Relaxed structures: ZnSe

One point defect at a time was put into ZnSe: Se vacancy; Zn vacancy; H interstitial. The perfect cell has 32 atoms. Its lattice was held, and the atoms relaxed.

A neutral H interstitial in ZnSe (F-43m), 32-atom cell, spin-polarized, relaxed in PBEsol (GPAW):
{"group": "R3m", "cell": {"a": 15.925, "c": 9.752}, "sites": [["H", "3a", 0, 0, 0.6357], ["Se", "3a", 0, 0, 0.8143], ["Se", "9b", 0.0855, 0.171, 0.4134], ["Se", "9b", 0.1668, 0.3337, 0.0857], ["Se", "9b", 0.1699, 0.0849, 0.0925], ["Se", "18c", 0, 0.2498, 0.7514], ["Zn", "3a", 0, 0, 0.4666], ["Zn", "9b", 0.0026, 0.5013, 0.5047], ["Zn", "9b", 0.0839, 0.1678, 0.1656], ["Zn", "9b", 0.1743, 0.0871, 0.8443], ["Zn", "18c", 0.0832, 0.4162, 0.1678]]}
